Crystal record: K5AuP2 (R-3m)

This crystal was built from K5AuBi2 (R-3m) by replacing Bi by P.

HSE06: hybrid DFT (VASP), gave the structure
r2SCAN: meta-GGA DFT (VASP), relaxed for itself
MACE-MPA-0: machine-learned potential, relaxed for itself
rSCAN: meta-GGA DFT (GPAW), at the HSE06 geometry

Computing times, on virtual CPUs of a shared AMD EPYC server
Method | k-points | One run
HSE06 (VASP) | 2×2×2 | not given
r2SCAN (VASP) | 5×5×5 | not given
rSCAN (GPAW) | 5×5×5 | 17 min on 2 CPUs
MACE-MPA-0 | n/a | under 1 s on 1 CPU
One run is the wall time to compute the 8-atom cell from scratch, at fixed geometry with those k-points, plus any analysis of its bands, orbitals and charges, which differs between methods. Semilocal runs correct the energies, forces and stresses of HSE06 (VASP) for a coarse k-mesh, and a single run's time leaves them out.

The formation energy's elemental references include orthorhombic P. The HSE06 k-mesh is coarse, which can put its gap about 0.1 eV off.

Trigonal, R-3m (No. 166, hexagonal axes), with a = 5.627 Å, c = 26.611 Å
K 3a (0, 0, 0), 6c (0, 0, 0.1301), 6c (0, 0, 0.2832)
Au 3b (0, 0, 1/2)
P 6c (0, 0, 0.4099)

At 0 K, PBEsol in the program VASP finds no imaginary vibration at the zone centre.

Property | Method and value
Band gap (eV) | HSE06 gives 1.71, r2SCAN gives 1.51, rSCAN gives 1.41
Formation energy (eV/atom) | HSE06 gives −0.387, r2SCAN gives −0.489, MACE-MPA-0 gives −0.372
Volume per atom (Å³) | HSE06 gives 30.41, r2SCAN gives 30.01, MACE-MPA-0 gives 30.09
Bulk modulus (GPa) | HSE06 gives 22, r2SCAN gives 23, MACE-MPA-0 gives 21
Harmonic-mean electron mass (m_e) | r2SCAN gives 0.289
Shear modulus (GPa) | HSE06 gives 9, r2SCAN gives 9, MACE-MPA-0 gives 8
Debye temperature from elasticity (K) | HSE06 gives 183, r2SCAN gives 186, MACE-MPA-0 gives 176
Highest TO phonon at Γ (cm⁻¹) | MACE-MPA-0 gives 282

In HSE06 the gap is indirect; the conduction edge is mainly P s, K s and Au d.

A sample of this composition has been made, with a cell that fits P63/mmc (Eisenmann et al., 1992).